Relaxed structures: MgI2

In MgI2, every Mg atom was replaced by Cd or Pb. Each began in the structure of MgI2, and the atoms and the lattice relaxed within its symmetry.

MgI2 (P-3m1), relaxed in r2SCAN+rVV10 (VASP):
{"group": "P-3m1", "cell": {"a": 4.155, "c": 6.896}, "sites": [["I", "2d", "1/3", "2/3", 0.2419], ["Mg", "1a", 0, 0, 0]]}

MgI2 (P-3m1), relaxed in LDA (GPAW):
{"group": "P-3m1", "cell": {"a": 4.077, "c": 6.683}, "sites": [["I", "2d", "1/3", "2/3", 0.248], ["Mg", "1a", 0, 0, 0]]}

CdI2 (P-3m1), relaxed in LDA (GPAW):
{"group": "P-3m1", "cell": {"a": 4.164, "c": 6.654}, "sites": [["Cd", "1a", 0, 0, 0], ["I", "2d", "1/3", "2/3", 0.2541]]}
